Relaxed structures: NbFePd14

One point defect at a time was put into NbFePd14: Pd vacancy (site 3 of 5); Fe-on-Pd antisite (site 4 of 5). The perfect cell has 32 atoms. Its lattice was held, and the atoms relaxed.

NbFePd14 (P4/mmm), spin-polarized, relaxed in r2SCAN:
{"group": "P4/mmm", "cell": {"a": 5.539, "c": 7.776}, "sites": [["Fe", "1c", 0.5, 0.5, 0], ["Nb", "1a", 0, 0, 0], ["Pd", "1b", 0, 0, 0.5], ["Pd", "1d", 0.5, 0.5, 0.5], ["Pd", "2e", 0, 0.5, 0.5], ["Pd", "2f", 0, 0.5, 0], ["Pd", "8r", 0.2502, 0.2502, 0.242]]}

NbFePd14 (P4/mmm), spin-polarized, relaxed in r2SCAN+rVV10:
{"group": "P4/mmm", "cell": {"a": 5.514, "c": 7.742}, "sites": [["Fe", "1c", 0.5, 0.5, 0], ["Nb", "1a", 0, 0, 0], ["Pd", "1b", 0, 0, 0.5], ["Pd", "1d", 0.5, 0.5, 0.5], ["Pd", "2e", 0, 0.5, 0.5], ["Pd", "2f", 0, 0.5, 0], ["Pd", "8r", 0.2504, 0.2504, 0.2425]]}

A neutral Pd vacancy (site 3 of 5) in NbFePd14 (P4/mmm), 32-atom cell, spin-polarized, relaxed in r2SCAN:
{"group": "Fmmm", "cell": {"a": 11.078, "b": 11.078, "c": 15.551}, "sites": [["Fe", "8d", 0.25, 0, 0.25], ["Nb", "8c", 0, 0.25, 0.25], ["Pd", "4a", 0, 0, 0], ["Pd", "8e", 0.25, 0.25, 0], ["Pd", "8f", 0.25, 0.25, 0.25], ["Pd", "8g", 0.2487, 0, 0.5], ["Pd", "8h", 0, 0.2466, 0.5], ["Pd", "8i", 0, 0, 0.2508], ["Pd", "32p", 0.1245, 0.1241, 0.3723], ["Pd", "32p", 0.1249, 0.1253, 0.1286]]}

A neutral Pd vacancy (site 3 of 5) in NbFePd14 (P4/mmm), 32-atom cell, spin-polarized, relaxed in PBEsol:
{"group": "Fmmm", "cell": {"a": 10.977, "b": 10.977, "c": 15.442}, "sites": [["Fe", "8d", 0.25, 0, 0.25], ["Nb", "8c", 0, 0.25, 0.25], ["Pd", "4a", 0, 0, 0], ["Pd", "8e", 0.25, 0.25, 0], ["Pd", "8f", 0.25, 0.25, 0.25], ["Pd", "8g", 0.2478, 0, 0.5], ["Pd", "8h", 0, 0.246, 0.5], ["Pd", "8i", 0, 0, 0.2505], ["Pd", "32p", 0.1246, 0.1239, 0.3727], ["Pd", "32p", 0.1251, 0.1252, 0.1279]]}

A neutral Pd vacancy (site 3 of 5) in NbFePd14 (P4/mmm), 32-atom cell, spin-polarized, relaxed in r2SCAN+rVV10:
{"group": "Fmmm", "cell": {"a": 11.028, "b": 11.028, "c": 15.484}, "sites": [["Fe", "8d", 0.25, 0, 0.25], ["Nb", "8c", 0, 0.25, 0.25], ["Pd", "4a", 0, 0, 0], ["Pd", "8e", 0.25, 0.25, 0], ["Pd", "8f", 0.25, 0.25, 0.25], ["Pd", "8g", 0.2481, 0, 0.5], ["Pd", "8h", 0, 0.2461, 0.5], ["Pd", "8i", 0, 0, 0.2506], ["Pd", "32p", 0.1244, 0.1239, 0.3726], ["Pd", "32p", 0.125, 0.1253, 0.1282]]}

A neutral Fe-on-Pd antisite (site 4 of 5) in NbFePd14 (P4/mmm), 32-atom cell, spin-polarized, relaxed in r2SCAN:
{"group": "Fmmm", "cell": {"a": 11.078, "b": 11.078, "c": 15.551}, "sites": [["Fe", "4b", 0, 0, 0.5], ["Fe", "8g", 0.2467, 0, 0], ["Nb", "8h", 0, 0.2467, 0], ["Pd", "4a", 0, 0, 0], ["Pd", "8c", 0, 0.25, 0.25], ["Pd", "8d", 0.25, 0, 0.25], ["Pd", "8e", 0.25, 0.25, 0], ["Pd", "8f", 0.25, 0.25, 0.25], ["Pd", "8i", 0, 0, 0.251], ["Pd", "32p", 0.1236, 0.1224, 0.3823], ["Pd", "32p", 0.1256, 0.1254, 0.1217]]}

A neutral Fe-on-Pd antisite (site 4 of 5) in NbFePd14 (P4/mmm), 32-atom cell, spin-polarized, relaxed in PBEsol:
{"group": "Fmmm", "cell": {"a": 10.977, "b": 10.977, "c": 15.442}, "sites": [["Fe", "4b", 0, 0, 0.5], ["Fe", "8g", 0.2489, 0, 0], ["Nb", "8h", 0, 0.2485, 0], ["Pd", "4a", 0, 0, 0], ["Pd", "8c", 0, 0.25, 0.25], ["Pd", "8d", 0.25, 0, 0.25], ["Pd", "8e", 0.25, 0.25, 0], ["Pd", "8f", 0.25, 0.25, 0.25], ["Pd", "8i", 0, 0, 0.2505], ["Pd", "32p", 0.1236, 0.1224, 0.3814], ["Pd", "32p", 0.1258, 0.1253, 0.122]]}

A neutral Fe-on-Pd antisite (site 4 of 5) in NbFePd14 (P4/mmm), 32-atom cell, spin-polarized, relaxed in r2SCAN+rVV10:
{"group": "Fmmm", "cell": {"a": 11.028, "b": 11.028, "c": 15.484}, "sites": [["Fe", "4b", 0, 0, 0.5], ["Fe", "8g", 0.2469, 0, 0], ["Nb", "8h", 0, 0.2469, 0], ["Pd", "4a", 0, 0, 0], ["Pd", "8c", 0, 0.25, 0.25], ["Pd", "8d", 0.25, 0, 0.25], ["Pd", "8e", 0.25, 0.25, 0], ["Pd", "8f", 0.25, 0.25, 0.25], ["Pd", "8i", 0, 0, 0.2509], ["Pd", "32p", 0.1237, 0.1224, 0.3819], ["Pd", "32p", 0.1257, 0.1253, 0.1219]]}
